Computed properties of Cd3Sn2Se2Te3 (C2/m)

Cd3Sn2Se2Te3 was derived from Pb3Sn2Se2Te3 (C2/m; itself made from PbTe by substitution) by replacing Pb by Cd.

Our DFT code relaxed the cell in PBEsol, with our DFT code's soft PAW datasets, plane waves to 420 eV, Gaussian smearing of 0.1 eV. A copy was also relaxed with the hybrid HSE06 (our DFT code) and the machine-learned potential PET-OMat-S.

Computing times, on virtual CPUs of a shared AMD EPYC server
Method | k-points | One run
PBEsol (our DFT code) | 7×7×7 | 96 s on 2 CPUs
TASK (VASP) | 7×7×7 | not given
r2SCAN (our DFT code) | 7×7×7 | 85 s on 2 CPUs
HISS (our DFT code) | 7×7×7 | 85 s on 16 CPUs
HSE06 (our DFT code) | 7×7×7 | 85 s on 16 CPUs
HSE06 (VASP) | 4×4×4 | not given
PET-OMat-S | n/a | under 1 s on 1 CPU
One run is the wall time to compute the 10-atom cell from scratch, at fixed geometry with those k-points, plus any analysis of its bands, orbitals and charges, which differs between methods.

A machine-learned potential finds that this structure, once disturbed, distorts and gains at least 7 meV per atom. HSE06 tends to make a metal's bands too wide and its moments too large, so a GGA is often nearer to measurement. The density of states is a broadened average over interpolated bands, and can be 20% or more from the value at the Fermi level itself.

The crystal is monoclinic (C2/m). Its primitive cell in fractional coordinates:
a, b, c = 4.27, 7.308, 9.36 Å; α, β, γ = 75.6°, 103.19°, 106.99°
Se 0.3964 0.6981 0.0947
Se 0.6036 0.3019 0.9053
Sn 0.5965 0.8086 0.3845
Sn 0.4035 0.1914 0.6155
Te 0 0.5 0.5
Te 0.2031 0.1262 0.2799
Te 0.7969 0.8738 0.7201
Cd 0.1919 0.5652 0.8185
Cd 0.8081 0.4348 0.1815
Cd 0 0 0

Formation energy (eV/atom): PBEsol gives −0.341, HSE06 gives −0.409, PET-OMat-S gives −0.356
Volume per atom (Å³): PBEsol gives 26.67, HSE06 gives 27.93, PET-OMat-S gives 28.72
Bulk modulus (GPa): PBEsol gives 51, PET-OMat-S gives 30
Density of states at E_F (states/eV per atom): PBEsol gives 0.17, HSE06 gives 0.04
Shear modulus (GPa): PBEsol gives 22, PET-OMat-S gives 17
Debye temperature from elasticity (K): PBEsol gives 200, PET-OMat-S gives 177

It has no band gap in PBEsol. It has none in HSE06 either.

At 0 K, PBEsol finds no imaginary vibration at the zone centre, though r2SCAN in our DFT code finds it unstable, with imaginary vibration at the zone centre (down to 34i cm⁻¹).